Relaxed structures: SnGeSi4N8

A uniaxial stress strained SnGeSi4N8 along [100]. Positive strain is tensile. Indices refer to the conventional cell of the ordered crystal (Pm). The atoms and the rest of the lattice relaxed, so that the only stress is the imposed one.

SnGeSi4N8 (Pm), -1% uniaxial strain along [100], relaxed in r2SCAN (VASP):
{"group": "Pm", "cell": {"a": 7.744, "b": 3.016, "c": 7.913, "beta": 118.89}, "sites": [["Ge", "1a", 0.1761, 0, 0.4034], ["N", "1a", 0.35, 0, 0.6644], ["N", "1a", 0.362, 0, 0.3233], ["N", "1a", 0.697, 0, 0.026], ["N", "1a", 0.9377, 0, 0.6337], ["N", "1b", 0.0213, 0.5, 0.3142], ["N", "1b", 0.2855, 0.5, 0.008], ["N", "1b", 0.6666, 0.5, 0.3245], ["N", "1b", 0.6797, 0.5, 0.7061], ["Si", "1a", 0.6051, 0, 0.7702], ["Si", "1b", 0.4185, 0.5, 0.2498], ["Si", "1b", 0.7651, 0.5, 0.1675], ["Si", "1b", 0.8096, 0.5, 0.575], ["Sn", "1a", 0.2259, 0, 0.8338]]}

SnGeSi4N8 (Pm), -1% uniaxial strain along [100], relaxed in PBEsol (VASP):
{"group": "Pm", "cell": {"a": 7.746, "b": 3.02, "c": 7.92, "beta": 118.86}, "sites": [["Ge", "1a", 0.1742, 0, 0.4043], ["N", "1a", 0.3496, 0, 0.6648], ["N", "1a", 0.3634, 0, 0.3275], ["N", "1a", 0.6954, 0, 0.024], ["N", "1a", 0.9409, 0, 0.632], ["N", "1b", 0.0205, 0.5, 0.3126], ["N", "1b", 0.2806, 0.5, 0.0097], ["N", "1b", 0.6665, 0.5, 0.3236], ["N", "1b", 0.6814, 0.5, 0.7052], ["Si", "1a", 0.6052, 0, 0.768], ["Si", "1b", 0.4185, 0.5, 0.2523], ["Si", "1b", 0.7637, 0.5, 0.1654], ["Si", "1b", 0.8121, 0.5, 0.5741], ["Sn", "1a", 0.2282, 0, 0.8365]]}

SnGeSi4N8 (Pm), -0.5% uniaxial strain along [100], relaxed in r2SCAN (VASP):
{"group": "Pm", "cell": {"a": 7.784, "b": 3.015, "c": 7.911, "beta": 119.07}, "sites": [["Ge", "1a", 0.176, 0, 0.4018], ["N", "1a", 0.3497, 0, 0.6634], ["N", "1a", 0.3615, 0, 0.3224], ["N", "1a", 0.6964, 0, 0.0263], ["N", "1a", 0.9375, 0, 0.636], ["N", "1b", 0.0209, 0.5, 0.3138], ["N", "1b", 0.2882, 0.5, 0.0075], ["N", "1b", 0.667, 0.5, 0.3255], ["N", "1b", 0.6787, 0.5, 0.7061], ["Si", "1a", 0.6042, 0, 0.77], ["Si", "1b", 0.4193, 0.5, 0.2498], ["Si", "1b", 0.7647, 0.5, 0.1681], ["Si", "1b", 0.8096, 0.5, 0.5767], ["Sn", "1a", 0.2262, 0, 0.8326]]}

SnGeSi4N8 (Pm), -0.5% uniaxial strain along [100], relaxed in PBEsol (VASP):
{"group": "Pm", "cell": {"a": 7.785, "b": 3.019, "c": 7.918, "beta": 119.04}, "sites": [["Ge", "1a", 0.1742, 0, 0.4026], ["N", "1a", 0.3493, 0, 0.6637], ["N", "1a", 0.363, 0, 0.3265], ["N", "1a", 0.6948, 0, 0.0243], ["N", "1a", 0.9406, 0, 0.6343], ["N", "1b", 0.0201, 0.5, 0.3124], ["N", "1b", 0.2833, 0.5, 0.0091], ["N", "1b", 0.6669, 0.5, 0.3246], ["N", "1b", 0.6803, 0.5, 0.7051], ["Si", "1a", 0.6042, 0, 0.7678], ["Si", "1b", 0.4194, 0.5, 0.2523], ["Si", "1b", 0.7634, 0.5, 0.1661], ["Si", "1b", 0.812, 0.5, 0.5758], ["Sn", "1a", 0.2285, 0, 0.8353]]}

SnGeSi4N8 (Pm), +0.5% uniaxial strain along [100], relaxed in r2SCAN (VASP):
{"group": "Pm", "cell": {"a": 7.862, "b": 3.013, "c": 7.907, "beta": 119.44}, "sites": [["Ge", "1a", 0.1759, 0, 0.3987], ["N", "1a", 0.3493, 0, 0.6616], ["N", "1a", 0.3605, 0, 0.3202], ["N", "1a", 0.6955, 0, 0.027], ["N", "1a", 0.9371, 0, 0.6405], ["N", "1b", 0.0201, 0.5, 0.3135], ["N", "1b", 0.2937, 0.5, 0.0063], ["N", "1b", 0.6677, 0.5, 0.3275], ["N", "1b", 0.6768, 0.5, 0.7059], ["Si", "1a", 0.6025, 0, 0.7697], ["Si", "1b", 0.4209, 0.5, 0.2496], ["Si", "1b", 0.7641, 0.5, 0.1693], ["Si", "1b", 0.8095, 0.5, 0.5799], ["Sn", "1a", 0.2266, 0, 0.8302]]}

SnGeSi4N8 (Pm), +0.5% uniaxial strain along [100], relaxed in PBEsol (VASP):
{"group": "Pm", "cell": {"a": 7.863, "b": 3.016, "c": 7.915, "beta": 119.41}, "sites": [["Ge", "1a", 0.1742, 0, 0.3993], ["N", "1a", 0.3487, 0, 0.6618], ["N", "1a", 0.3621, 0, 0.3243], ["N", "1a", 0.6938, 0, 0.025], ["N", "1a", 0.94, 0, 0.639], ["N", "1b", 0.0193, 0.5, 0.3119], ["N", "1b", 0.2888, 0.5, 0.008], ["N", "1b", 0.6677, 0.5, 0.3266], ["N", "1b", 0.6782, 0.5, 0.705], ["Si", "1a", 0.6024, 0, 0.7675], ["Si", "1b", 0.4212, 0.5, 0.2522], ["Si", "1b", 0.7629, 0.5, 0.1674], ["Si", "1b", 0.8119, 0.5, 0.5792], ["Sn", "1a", 0.2289, 0, 0.8329]]}

SnGeSi4N8 (Pm), +1% uniaxial strain along [100], relaxed in r2SCAN (VASP):
{"group": "Pm", "cell": {"a": 7.901, "b": 3.011, "c": 7.904, "beta": 119.63}, "sites": [["Ge", "1a", 0.1758, 0, 0.397], ["N", "1a", 0.349, 0, 0.6606], ["N", "1a", 0.3601, 0, 0.3191], ["N", "1a", 0.695, 0, 0.0275], ["N", "1a", 0.9369, 0, 0.643], ["N", "1b", 0.0198, 0.5, 0.3131], ["N", "1b", 0.2964, 0.5, 0.0057], ["N", "1b", 0.668, 0.5, 0.3285], ["N", "1b", 0.6758, 0.5, 0.7059], ["Si", "1a", 0.6016, 0, 0.7696], ["Si", "1b", 0.4216, 0.5, 0.2494], ["Si", "1b", 0.7639, 0.5, 0.17], ["Si", "1b", 0.8095, 0.5, 0.5817], ["Sn", "1a", 0.2267, 0, 0.8289]]}

SnGeSi4N8 (Pm), +1% uniaxial strain along [100], relaxed in PBEsol (VASP):
{"group": "Pm", "cell": {"a": 7.902, "b": 3.015, "c": 7.913, "beta": 119.6}, "sites": [["Ge", "1a", 0.1742, 0, 0.3977], ["N", "1a", 0.3485, 0, 0.6608], ["N", "1a", 0.3616, 0, 0.3231], ["N", "1a", 0.6934, 0, 0.0255], ["N", "1a", 0.9397, 0, 0.6414], ["N", "1b", 0.019, 0.5, 0.3117], ["N", "1b", 0.2917, 0.5, 0.0074], ["N", "1b", 0.668, 0.5, 0.3277], ["N", "1b", 0.6771, 0.5, 0.7049], ["Si", "1a", 0.6015, 0, 0.7674], ["Si", "1b", 0.4219, 0.5, 0.252], ["Si", "1b", 0.7626, 0.5, 0.1681], ["Si", "1b", 0.8118, 0.5, 0.5809], ["Sn", "1a", 0.229, 0, 0.8316]]}

SnGeSi4N8 (Pm), +1% uniaxial strain along [100], other dimensions held, relaxed in r2SCAN (VASP):
{"group": "Pm", "cell": {"a": 7.901, "b": 3.014, "c": 7.925, "beta": 119.51}, "sites": [["Ge", "1a", 0.1762, 0, 0.3979], ["N", "1a", 0.3491, 0, 0.661], ["N", "1a", 0.3596, 0, 0.3185], ["N", "1a", 0.6957, 0, 0.0276], ["N", "1a", 0.9365, 0, 0.6425], ["N", "1b", 0.0202, 0.5, 0.3139], ["N", "1b", 0.2968, 0.5, 0.0056], ["N", "1b", 0.6679, 0.5, 0.3283], ["N", "1b", 0.6757, 0.5, 0.7058], ["Si", "1a", 0.6017, 0, 0.77], ["Si", "1b", 0.4212, 0.5, 0.2488], ["Si", "1b", 0.7643, 0.5, 0.1701], ["Si", "1b", 0.8089, 0.5, 0.581], ["Sn", "1a", 0.2262, 0, 0.829]]}

SnGeSi4N8 (Pm), +1% uniaxial strain along [100], other dimensions held, relaxed in PBEsol (VASP):
{"group": "Pm", "cell": {"a": 7.902, "b": 3.017, "c": 7.936, "beta": 119.47}, "sites": [["Ge", "1a", 0.1746, 0, 0.3986], ["N", "1a", 0.3485, 0, 0.6611], ["N", "1a", 0.3607, 0, 0.3221], ["N", "1a", 0.6943, 0, 0.0258], ["N", "1a", 0.9392, 0, 0.641], ["N", "1b", 0.0194, 0.5, 0.3127], ["N", "1b", 0.2931, 0.5, 0.0071], ["N", "1b", 0.6679, 0.5, 0.3276], ["N", "1b", 0.6769, 0.5, 0.7049], ["Si", "1a", 0.6016, 0, 0.768], ["Si", "1b", 0.4215, 0.5, 0.2512], ["Si", "1b", 0.7631, 0.5, 0.1684], ["Si", "1b", 0.8111, 0.5, 0.5802], ["Sn", "1a", 0.2282, 0, 0.8313]]}
